Computed properties of Cs2HgSe (Pm-3m)

This crystal was built from Cs2HgTe (Fm-3m) by replacing Te by Se, then rearranging the Se and Hg atoms into a pattern of space group Pm-3m.

Structure relaxed by PBEsol in the program GPAW. Also run on that structure: the hybrid HSE06@PBE (GPAW). Relaxed separately: the machine-learned potential MACE-MPA-0 and PBE (VASP).

Computing times, on virtual CPUs of a shared server
Method | k-points | One run
PBEsol (GPAW) | 3×3×3 | 3.2 min on 2 CPUs
PBE (VASP) | 3×3×3 | not given
revTPSS (VASP) | 3×3×3 | not given
HSE06@PBE (GPAW) | 2×2×2 | 2.5 min on 6 CPUs
MACE-MPA-0 | n/a | under 1 s on 1 CPU
One run is the wall time to compute the 16-atom cell from scratch, at fixed geometry with those k-points, plus any analysis of its bands, orbitals and charges, which differs between methods.

A machine-learned potential finds that this structure, once disturbed, distorts and gains at least 34 meV per atom. Spin-orbit coupling is left out of the properties listed below, though the crystal holds Hg.

The crystal is cubic, Pm-3m (No. 221), with a = 8.614 Å. Its sites are Se 3d (0, 0, 1/2), 1a (0, 0, 0); Hg 1b (1/2, 1/2, 1/2), 3c (0, 1/2, 1/2); Cs 8g (0.225, 0.225, 0.225).

Method | Band gap (eV) | Formation energy (eV/atom) | Volume per atom (Å³) | Bulk modulus (GPa)
PBEsol | 0.29 | −0.688 | 39.94 | n/a
HSE06@PBE | 0.95 | n/a | n/a | n/a
MACE-MPA-0 | n/a | −0.727 | 44.89 | 7
PBE | 0.36 | −0.723 | 45.72 | n/a

The PBEsol gap is so narrow that the bands may be crossed or inverted.

At 0 K, MACE-MPA-0 finds a vibration that is very soft or unstable. In PBEsol another ordering, of space group Fm-3m, lies 71 meV/atom lower.